Relaxed structures from a DFT study of Ta on Hf's site in HfO2 (P21/c)

They can include metastable forms, forms that only their symmetry keeps from distorting, and reference structures, such as a clean host or a free molecule. Many lattices were held, and may come from another functional.

A supercell with the defect (23 Hf, 48 O and 1 Ta atoms, charge +1), relaxed in r2SCAN:
72
Lattice="5.95 -5.1583 -5.2013 5.95 5.1583 -5.2013 9.3195 0 5.1823" pbc="T T T"
Ta 12.794 0.233 -8.89
O 11.269 1.296 -7.957
O 11.753 -1.294 -7.702
O 13.497 0.837 -7.045
O 8.449 0.868 -6.992
Hf 10.144 -0.23 -6.713
Hf 15.249 -0.211 -6.72
Hf 7.255 -2.785 -6.298
Hf 7.28 2.358 -6.285
O 8.975 -1.732 -5.99
O 14.079 -1.715 -6.029
O 8.985 3.444 -6.009
O 15.876 1.246 -5.327
O 10.784 1.262 -5.332
O 6.2 -1.253 -5.09
O 11.282 -1.25 -5.097
O 16.384 -1.247 -5.108
O 6.232 3.962 -5.035
O 7.979 -3.495 -4.361
O 8.008 1.719 -4.39
O 13.103 1.707 -4.421
Hf 9.742 -2.359 -4.112
Hf 14.811 -2.361 -4.135
Hf 9.72 2.785 -4.135
Hf 14.814 2.792 -4.128
Hf 6.839 0.215 -3.681
Hf 11.934 0.218 -3.692
Hf 17.021 0.213 -3.698
O 8.545 -0.88 -3.413
O 13.649 -0.858 -3.421
O 18.735 -0.872 -3.407
O 8.482 4.322 -3.441
O 10.347 -3.834 -2.719
O 5.273 1.343 -2.706
O 10.364 1.325 -2.726
O 15.462 1.326 -2.727
O 5.752 -1.337 -2.493
O 10.861 -1.334 -2.504
O 15.954 -1.329 -2.507
O 10.813 3.832 -2.511
O 12.659 -4.301 -1.805
O 2.478 0.869 -1.784
O 7.574 0.852 -1.794
O 12.668 0.865 -1.806
Hf 4.196 -0.206 -1.52
Hf 9.294 -0.216 -1.527
Hf 14.383 -0.207 -1.537
Hf 6.408 -2.777 -1.083
Hf 11.497 -2.793 -1.091
Hf 6.417 2.364 -1.087
Hf 11.498 2.364 -1.092
O 8.13 -1.733 -0.825
O 13.223 -1.725 -0.826
O 13.236 3.436 -0.818
O 15.049 -3.929 -0.098
O 4.834 1.253 -0.11
O 9.935 1.252 -0.123
O 15.028 1.266 -0.127
O 5.341 -1.251 0.104
O 10.427 -1.252 0.104
O 12.24 -3.444 0.793
O 7.143 1.722 0.796
O 12.235 1.723 0.796
Hf 13.938 -2.347 1.058
Hf 13.949 2.792 1.07
Hf 5.976 0.218 1.505
Hf 11.062 0.219 1.507
O 7.687 -0.866 1.779
O 12.778 -0.851 1.773
O 9.489 1.336 2.484
O 9.99 -1.327 2.714
Hf 8.422 -0.212 3.659

A supercell with the defect (47 Hf, 96 O and 1 Ta atoms, charge +1), relaxed in r2SCAN:
144
Lattice="-4.2297 10.3166 -5.1886 -4.2297 -10.3166 -5.1886 -6.8102 0 10.3962" pbc="T T T"
Ta -7.564 0.233 -8.867
O -9.085 1.299 -7.937
O -8.603 -1.291 -7.683
O -6.838 -4.306 -6.964
O -6.862 0.834 -7.017
Hf -10.214 -0.223 -6.693
Hf -7.996 -2.79 -6.258
Hf -8.002 2.38 -6.257
O -6.277 -1.72 -6.007
O -6.279 3.423 -6.005
O -4.446 -9.089 -5.269
O -4.478 -3.913 -5.297
O -4.486 1.245 -5.302
O -9.564 1.254 -5.313
O -4.471 6.425 -5.295
O -9.072 -1.25 -5.079
O -7.265 -3.43 -4.375
O -7.256 1.711 -4.39
O -7.261 6.887 -4.365
Hf -5.561 -7.507 -4.113
Hf -10.638 -2.365 -4.098
Hf -5.544 -2.367 -4.104
Hf -5.546 2.797 -4.104
Hf -5.548 7.953 -4.098
Hf -8.437 -4.939 -3.667
Hf -3.342 -4.947 -3.671
Hf -8.427 0.211 -3.67
Hf -3.343 0.214 -3.671
Hf -8.433 5.374 -3.661
Hf -3.343 5.376 -3.667
O -6.714 -6.006 -3.406
O -11.806 -0.855 -3.394
O -6.707 -0.857 -3.402
O -6.712 4.303 -3.402
O -10.001 -3.828 -2.689
O -4.903 -3.83 -2.698
O -9.994 1.327 -2.702
O -4.903 1.333 -2.699
O -4.905 6.508 -2.69
O -4.426 -6.501 -2.48
O -9.5 -1.328 -2.478
O -4.404 -1.33 -2.479
O -9.504 3.829 -2.473
O -4.41 3.836 -2.481
O -7.698 -4.298 -1.776
O -2.606 -4.31 -1.777
O -12.79 0.86 -1.762
O -7.693 0.858 -1.781
O -2.604 0.854 -1.777
O -7.698 6.015 -1.772
Hf -5.982 -5.367 -1.507
Hf -11.066 -0.211 -1.508
Hf -5.975 -0.216 -1.508
Hf -5.98 4.945 -1.505
Hf -8.86 -2.789 -1.068
Hf -3.766 -2.794 -1.071
Hf -8.858 2.362 -1.073
Hf -3.777 2.366 -1.076
Hf -8.867 7.521 -1.068
O -7.145 -6.876 -0.801
O -12.231 -1.721 -0.796
O -7.141 -1.72 -0.8
O -2.019 -1.735 -0.806
O -7.143 3.436 -0.802
O -2.041 3.423 -0.815
O -7.143 8.594 -0.804
O -10.438 -3.896 -0.09
O -5.33 -3.908 -0.101
O -5.335 1.249 -0.1
O -10.434 1.253 -0.097
O -10.429 6.405 -0.096
O -5.337 6.409 -0.098
O -9.935 -6.401 0.119
O -4.837 -6.411 0.116
O -4.835 -1.251 0.118
O -9.934 -1.246 0.122
O -9.939 3.905 0.127
O -4.84 3.907 0.116
O -8.128 -8.597 0.822
O -13.22 -3.422 0.838
O -8.126 -3.438 0.822
O -8.13 1.724 0.823
O -3.03 1.719 0.814
O -8.129 6.886 0.825
O -13.24 1.667 0.862
Hf -6.41 -7.523 1.087
Hf -11.497 -2.373 1.083
Hf -6.407 -2.364 1.09
Hf -11.476 2.8 1.104
Hf -6.407 2.794 1.09
Hf -9.29 -4.942 1.528
Hf -9.29 0.216 1.525
Hf -4.204 0.215 1.524
Hf -9.288 5.375 1.526
O -7.579 -6.024 1.804
O -7.58 -0.86 1.798
O -2.478 -0.858 1.795
O -12.735 -0.829 1.774
O -12.673 4.278 1.808
O -7.572 4.305 1.796
O -10.857 -3.829 2.499
O -5.773 -3.832 2.498
O -10.873 1.324 2.498
O -5.767 1.327 2.498
O -10.859 6.48 2.5
O -10.362 -6.492 2.717
O -10.412 -1.328 2.708
O -5.274 -1.328 2.717
O -10.362 3.824 2.715
O -5.271 3.829 2.713
O -10.368 8.983 2.737
O -8.563 -4.311 3.426
O -8.571 0.848 3.423
O -3.453 0.868 3.408
O -8.559 6.014 3.424
Hf -11.928 -5.369 3.688
Hf -6.844 -5.378 3.689
Hf -11.92 -0.212 3.703
Hf -6.842 -0.216 3.689
Hf -11.925 4.947 3.693
Hf -6.834 4.943 3.685
Hf -9.731 -7.944 4.108
Hf -9.726 -2.798 4.127
Hf -9.721 2.365 4.128
Hf -4.634 2.365 4.121
Hf -9.71 7.514 4.123
O -8.015 -6.896 4.415
O -8.01 -1.727 4.391
O -8.005 3.432 4.387
O -6.202 1.251 5.096
O -10.788 -6.419 5.318
O -5.709 -1.251 5.317
O -10.79 -1.249 5.315
O -10.797 3.916 5.315
O -10.755 9.123 5.371
O -8.989 -3.441 6.018
O -8.996 1.73 6.021
Hf -7.27 -2.369 6.284
Hf -7.273 2.796 6.278
Hf -5.064 0.214 6.72
O -8.431 -0.853 6.988
O -8.431 4.313 6.983
O -6.635 1.333 7.698
Hf -7.704 -0.213 8.872

A supercell with the defect (23 Hf, 48 O and 1 Ta atoms, charge +1), relaxed in HSE06:
72
Lattice="5.9533 -5.1465 -5.1997 5.9533 5.1465 -5.1997 9.3196 0 5.1751" pbc="T T T"
Ta 12.8 0.234 -8.887
O 11.284 1.29 -7.96
O 11.753 -1.287 -7.699
O 13.508 0.846 -7.061
O 8.463 0.879 -7.004
Hf 10.147 -0.23 -6.713
Hf 15.251 -0.21 -6.723
Hf 7.261 -2.779 -6.294
Hf 7.287 2.352 -6.281
O 8.971 -1.717 -5.975
O 14.075 -1.698 -6.015
O 8.981 3.449 -5.995
O 15.889 1.245 -5.331
O 10.796 1.261 -5.334
O 6.195 -1.251 -5.087
O 11.278 -1.249 -5.095
O 16.381 -1.246 -5.108
O 6.229 3.953 -5.028
O 7.988 -3.502 -4.372
O 8.021 1.701 -4.404
O 13.117 1.689 -4.437
Hf 9.743 -2.355 -4.113
Hf 14.814 -2.356 -4.139
Hf 9.721 2.78 -4.137
Hf 14.817 2.785 -4.132
Hf 6.844 0.214 -3.679
Hf 11.939 0.217 -3.691
Hf 17.028 0.211 -3.7
O 8.539 -0.892 -3.399
O 13.644 -0.869 -3.41
O 18.731 -0.884 -3.397
O 8.473 4.302 -3.43
O 10.358 -3.827 -2.722
O 5.284 1.339 -2.707
O 10.375 1.321 -2.729
O 15.475 1.32 -2.732
O 5.746 -1.332 -2.492
O 10.855 -1.329 -2.505
O 15.951 -1.325 -2.508
O 10.807 3.825 -2.511
O 12.671 -4.278 -1.822
O 2.488 0.88 -1.796
O 7.585 0.864 -1.81
O 12.68 0.878 -1.824
Hf 4.196 -0.205 -1.522
Hf 9.295 -0.215 -1.531
Hf 14.385 -0.206 -1.543
Hf 6.411 -2.77 -1.082
Hf 11.501 -2.787 -1.093
Hf 6.42 2.359 -1.086
Hf 11.503 2.359 -1.093
O 8.123 -1.715 -0.813
O 13.216 -1.708 -0.816
O 13.231 3.441 -0.807
O 15.062 -3.92 -0.102
O 4.843 1.252 -0.112
O 9.945 1.251 -0.127
O 15.04 1.265 -0.134
O 5.335 -1.25 0.104
O 10.421 -1.251 0.102
O 12.251 -3.45 0.774
O 7.153 1.705 0.779
O 12.246 1.706 0.777
Hf 13.939 -2.341 1.051
Hf 13.951 2.786 1.063
Hf 5.979 0.217 1.504
Hf 11.066 0.219 1.504
O 7.679 -0.878 1.79
O 12.771 -0.863 1.781
O 9.498 1.331 2.478
O 9.983 -1.323 2.711
Hf 8.421 -0.212 3.652

A supercell with the defect (23 Hf, 48 O and 1 Ta atoms, charge +1), relaxed in PBEsol:
72
Lattice="5.9388 -5.1564 -5.1834 5.9388 5.1564 -5.1834 9.2859 0 5.1461" pbc="T T T"
Ta 12.762 0.237 -8.86
O 11.239 1.3 -7.92
O 11.736 -1.295 -7.691
O 8.423 0.849 -6.951
O 13.457 0.818 -7.013
Hf 10.127 -0.234 -6.695
Hf 15.218 -0.217 -6.706
Hf 7.236 -2.79 -6.273
Hf 7.259 2.352 -6.261
O 8.965 -1.749 -5.989
O 14.053 -1.732 -6.033
O 8.974 3.425 -6.008
O 15.83 1.243 -5.31
O 10.753 1.258 -5.308
O 6.193 -1.251 -5.08
O 11.261 -1.247 -5.096
O 16.348 -1.245 -5.111
O 6.225 3.961 -5.031
O 7.979 1.738 -4.361
O 13.061 1.726 -4.398
O 7.955 -3.474 -4.334
Hf 9.722 -2.353 -4.106
Hf 14.778 -2.355 -4.133
Hf 9.701 2.789 -4.128
Hf 14.781 2.796 -4.127
Hf 6.817 0.22 -3.669
Hf 11.897 0.223 -3.687
Hf 16.969 0.218 -3.699
O 8.532 -0.861 -3.423
O 18.693 -0.852 -3.431
O 13.621 -0.838 -3.438
O 8.469 4.336 -3.45
O 10.314 -3.831 -2.709
O 5.255 1.346 -2.69
O 10.331 1.328 -2.715
O 15.412 1.328 -2.723
O 5.745 -1.337 -2.496
O 10.838 -1.336 -2.514
O 15.916 -1.331 -2.522
O 10.791 3.829 -2.52
O 12.615 -4.32 -1.794
O 2.464 0.85 -1.762
O 7.545 0.833 -1.777
O 12.623 0.844 -1.795
Hf 4.191 -0.211 -1.518
Hf 9.274 -0.221 -1.532
Hf 14.348 -0.213 -1.547
Hf 6.385 -2.781 -1.084
Hf 11.459 -2.798 -1.099
Hf 6.393 2.358 -1.088
Hf 11.46 2.358 -1.1
O 13.195 -1.746 -0.855
O 8.117 -1.752 -0.848
O 13.207 3.414 -0.848
O 14.999 -3.932 -0.103
O 9.9 1.249 -0.125
O 4.815 1.25 -0.106
O 14.978 1.26 -0.135
O 5.33 -1.248 0.088
O 10.402 -1.249 0.081
O 12.193 -3.423 0.792
O 7.112 1.741 0.801
O 12.189 1.742 0.794
Hf 13.901 -2.341 1.037
Hf 13.912 2.797 1.047
Hf 5.952 0.223 1.492
Hf 11.022 0.225 1.488
O 7.672 -0.847 1.744
O 12.748 -0.831 1.732
O 9.452 1.337 2.47
O 9.964 -1.329 2.679
Hf 8.399 -0.219 3.631
